Relaxed structures: NbN

The crystal structure of NbN was changed from rocksalt to WC type, NiAs type or P63mc. The composition was held, and the atoms and the lattice relaxed within each structure's symmetry.

NbN (P63mc), unstable to distortion according to a learned potential, relaxed in r2SCAN (GPAW):
{"group": "P6_3mc", "cell": {"a": 3.172, "c": 5.985}, "sites": [["N", "2b", "1/3", "2/3", 0.3567], ["Nb", "2b", "1/3", "2/3", 0.0283]]}
